Crystal record: Y2ZrScP2 (Immm)

Y2ZrScP2 was built from YScP (I4/mmm) by replacing 50% of the Sc by Zr in an ordered pattern.

How was it computed?
The geometry is from r2SCAN (our DFT code, 500 eV cutoff) under symmetry constraints. Values from the hybrid HSE06 (our DFT code), PBEsol (our DFT code) and the machine-learned potential PET-OMAD-S follow a separate relaxation.

Computing times, on virtual CPUs of a shared AMD EPYC server
Method | k-points | One run
r2SCAN (our DFT code) | 10×10×10 | 98 s on 1 CPU
r2SCAN (VASP) | 10×10×10 | not given
PBEsol (our DFT code) | 10×10×10 | 69 s on 1 CPU
r2SCAN+D3(BJ) (our DFT code) | 10×10×10 | 54 s on 1 CPU
OFR2 (VASP) | 10×10×10 | not given
HSE06 (our DFT code) | 8×8×8 | 83 s on 6 CPUs
PET-OMAD-S | n/a | under 1 s on 1 CPU
One run is the wall time to compute the 6-atom cell from scratch, at fixed geometry with those k-points, plus any analysis of its bands, orbitals and charges, which differs between methods.

The formation energy's elemental references include orthorhombic P. HSE06 tends to make a metal's bands too wide and its moments too large, so a GGA is often nearer to measurement. The density of states is a broadened average over interpolated bands, and can be 20% or more from the value at the Fermi level itself.

Where are the atoms?
data_Y2ZrScP2
_symmetry_space_group_name_H-M 'Immm'
_symmetry_Int_Tables_number 71
_cell_length_a 4.02
_cell_length_b 4.043
_cell_length_c 15.398
_cell_angle_alpha 90
_cell_angle_beta 90
_cell_angle_gamma 90
loop_
_atom_site_label
_atom_site_fract_x
_atom_site_fract_y
_atom_site_fract_z
P1 0 0 0.3707
Zr1 0 0.5 0
Sc1 0.5 0 0
Y1 0 0 0.1779

What does the calculation predict?
Property | r2SCAN | HSE06 | PBEsol | PET-OMAD-S
Formation energy (eV/atom) | −1.176 | −1.148 | −1.138 | −1.138
Volume per atom (Å³) | 20.85 | 20.80 | 20.07 | 20.09
Bulk modulus (GPa) | n/a | 92 | 99 | 91
Density of states at E_F (states/eV per atom) | 1.05 | 0.83 | 1.07 | n/a
Shear modulus (GPa) | n/a | 62 | 61 | 53
Debye temperature from elasticity (K) | n/a | 422 | 417 | 391
Highest phonon at Γ (cm⁻¹) | 264 | 264 | 277 | 271

It has no band gap in r2SCAN, and the states at the Fermi level are mainly Y d, Zr d and Sc d. It has none in HSE06 either.

What is known of its stability?
At 0 K, r2SCAN finds no imaginary vibration at the zone centre.